Tetragonal CrFe5Si2 from first principles

This crystal was derived from CrFe5Al2 (I4/mmm) by replacing Al by Si.

How was it computed?
The geometry is from PBEsol (420 eV cutoff) under symmetry constraints. Values from the machine-learned potential PET-OMat-S follow a separate relaxation.

Computing times, on virtual CPUs of a shared AMD EPYC server
Method | k-points | One run
PBEsol | 9×9×9 | 61 s on 1 CPU
PET-OMat-S | n/a | under 1 s on 1 CPU
PBEsol+DMFT (w2dynamics) | 12×12×12 | not given
One run is the wall time to compute the 8-atom cell from scratch, at fixed geometry with those k-points, plus any analysis of its bands, orbitals and charges, which differs between methods. DMFT's k-points and times are for primitive cells, which can have fewer atoms, and one run covers its bands and all the iterations of its loop.

Bulk CrFe5Si2 was computed with parallel spins. At its relaxed geometry under PBEsol, the lower of two antiparallel starts ends within 15 meV per magnetic atom, so the true order is left open.

Where are the atoms?
The crystal is tetragonal (I4/mmm). Its primitive cell in POSCAR format:
CrFe5Si2
1.0
0 0 -3.821
0 -3.821 0
-5.7027 1.9105 -1.9105
Si Cr Fe
2 1 5
Direct
0.2513 0.7487 0.4975
0.7487 0.2513 0.5025
0 0 0
0.5 0.5 0
0.6317 0.8683 0.7367
0.3683 0.1317 0.2633
0.1317 0.3683 0.7367
0.8683 0.6317 0.2633

What is known of its stability?
At 0 K, PBEsol finds no imaginary vibration at the zone centre, though PET-OMat-S finds it unstable, with imaginary vibration in a supercell of 64 atoms (down to 37i cm⁻¹).

What does the calculation predict?
Property | Method and value
Formation energy (eV/atom) | PET-OMat-S gives −0.220
Volume per atom (Å³) | PET-OMat-S gives 10.76
Bulk modulus (GPa) | PET-OMat-S gives 179

r2SCAN in a DFT program has no result, as its electronic state failed the program's own checks. Dynamical mean-field theory (PBEsol+DMFT in w2dynamics; U = 4.5 eV and J = 0.7 eV on Cr d; U = 6.6 eV and J = 0.82 eV on Fe d) describes the paramagnet at 600 K. Such results depend on U and J. The paramagnet is a metal whose quasiparticles are damped, so its mass enhancement is rough. It has a mass enhancement of 2.2 and unscreened d moments of up to 1.6 μB.